Relaxed structures: CdS

Films of CdS with (10-10) faces were cut to different thicknesses. Each has the bulk's composition, and bare surfaces. The in-plane lattice was held at the bulk's, and all atoms relaxed.

CdS (P63/mmc), relaxed in r2SCAN (VASP):
{"group": "P6_3/mmc", "cell": {"a": 3.845, "c": 6.453}, "sites": [["Cd", "2a", 0, 0, 0], ["S", "2c", "1/3", "2/3", 0.25]]}

The (10-10) surface of CdS (P63/mmc), 6.6 Å film, relaxed in r2SCAN (VASP):
8
Lattice="3.845 0 0 0 6.453 0 0 0 18.5057" pbc="T T F"
S 0 1.385 6.554
Cd 1.922 2.857 7.652
Cd 1.922 6.366 7.652
S 0 4.611 8.434
S 1.922 1.385 10.071
Cd 0 3.139 10.854
Cd 0 6.084 10.854
S 1.922 4.611 11.952

The (10-10) surface of CdS (P63/mmc), 6.6 Å film, relaxed in PBEsol (GPAW):
8
Lattice="3.8058 0 0 0 6.3548 0 0 0 18.5057" pbc="T T F"
S 0 1.364 6.57
Cd 1.903 2.812 7.676
Cd 1.903 6.27 7.676
S 0 4.541 8.448
S 1.903 1.364 10.058
Cd 0 3.093 10.829
Cd 0 5.99 10.829
S 1.903 4.541 11.935

The (10-10) surface of CdS (P63/mmc), 6.6 Å film, relaxed in LDA (CP2K):
8
Lattice="3.7984 0 0 0 6.3339 0 0 0 18.5057" pbc="T T F"
S 0 1.359 6.563
Cd 1.899 2.805 7.679
Cd 1.899 6.248 7.679
S 0 4.526 8.457
S 1.899 1.359 10.048
Cd 0 3.081 10.827
Cd 0 5.972 10.827
S 1.899 4.526 11.943

The (10-10) surface of CdS (P63/mmc), 9.9 Å film, relaxed in r2SCAN (VASP):
12
Lattice="3.845 0 0 0 6.453 0 0 0 21.8092" pbc="T T F"
S 0 1.385 6.493
Cd 1.922 2.874 7.595
Cd 1.922 6.349 7.595
S 0 4.611 8.497
S 1.922 1.385 9.932
Cd 0 2.998 10.905
Cd 0 6.225 10.905
S 1.922 4.611 11.877
S 0 1.385 13.312
Cd 1.922 3.122 14.214
Cd 1.922 6.1 14.214
S 0 4.611 15.316

The (10-10) surface of CdS (P63/mmc), 9.9 Å film, relaxed in PBEsol (GPAW):
12
Lattice="3.8058 0 0 0 6.3548 0 0 0 21.8092" pbc="T T F"
S 0 1.364 6.529
Cd 1.903 2.832 7.636
Cd 1.903 6.251 7.636
S 0 4.541 8.534
S 1.903 1.364 9.94
Cd 0 2.952 10.905
Cd 0 6.13 10.905
S 1.903 4.541 11.869
S 0 1.364 13.275
Cd 1.903 3.073 14.173
Cd 1.903 6.009 14.173
S 0 4.541 15.28

The (10-10) surface of CdS (P63/mmc), 9.9 Å film, relaxed in LDA (CP2K):
12
Lattice="3.7984 0 0 0 6.3339 0 0 0 21.8092" pbc="T T F"
S 0 1.359 6.529
Cd 1.899 2.825 7.647
Cd 1.899 6.228 7.647
S 0 4.526 8.556
S 1.899 1.359 9.94
Cd 0 2.943 10.905
Cd 0 6.11 10.905
S 1.899 4.526 11.869
S 0 1.359 13.253
Cd 1.899 3.061 14.162
Cd 1.899 5.992 14.162
S 0 4.526 15.28

The (10-10) surface of CdS (P63/mmc), 13.2 Å film, relaxed in r2SCAN (VASP):
16
Lattice="3.845 0 0 0 6.453 0 0 0 25.1126" pbc="T T F"
S 0 1.385 6.465
Cd 1.922 2.867 7.581
Cd 1.922 6.356 7.581
S 0 4.611 8.493
S 1.922 1.385 9.9
Cd 0 3.019 10.875
Cd 0 6.204 10.875
S 1.922 4.611 11.946
S 0 1.385 13.167
Cd 1.922 2.977 14.237
Cd 1.922 6.245 14.237
S 0 4.611 15.213
S 1.922 1.385 16.62
Cd 0 3.129 17.532
Cd 0 6.093 17.532
S 1.922 4.611 18.648

The (10-10) surface of CdS (P63/mmc), 13.2 Å film, relaxed in PBEsol (GPAW):
16
Lattice="3.8058 0 0 0 6.3548 0 0 0 25.1126" pbc="T T F"
S 0 1.364 6.516
Cd 1.903 2.824 7.638
Cd 1.903 6.258 7.638
S 0 4.541 8.543
S 1.903 1.364 9.927
Cd 0 2.977 10.892
Cd 0 6.105 10.892
S 1.903 4.541 11.962
S 0 1.364 13.151
Cd 1.903 2.928 14.22
Cd 1.903 6.154 14.22
S 0 4.541 15.186
S 1.903 1.364 16.57
Cd 0 3.081 17.475
Cd 0 6.001 17.475
S 1.903 4.541 18.597

The (10-10) surface of CdS (P63/mmc), 13.2 Å film, relaxed in LDA (CP2K):
16
Lattice="3.7984 0 0 0 6.3339 0 0 0 25.1126" pbc="T T F"
S 0 1.359 6.521
Cd 1.899 2.817 7.655
Cd 1.899 6.236 7.655
S 0 4.526 8.567
S 1.899 1.359 9.937
Cd 0 2.97 10.898
Cd 0 6.083 10.898
S 1.899 4.526 11.971
S 0 1.359 13.141
Cd 1.899 2.916 14.214
Cd 1.899 6.137 14.214
S 0 4.526 15.176
S 1.899 1.359 16.546
Cd 0 3.069 17.458
Cd 0 5.984 17.458
S 1.899 4.526 18.591
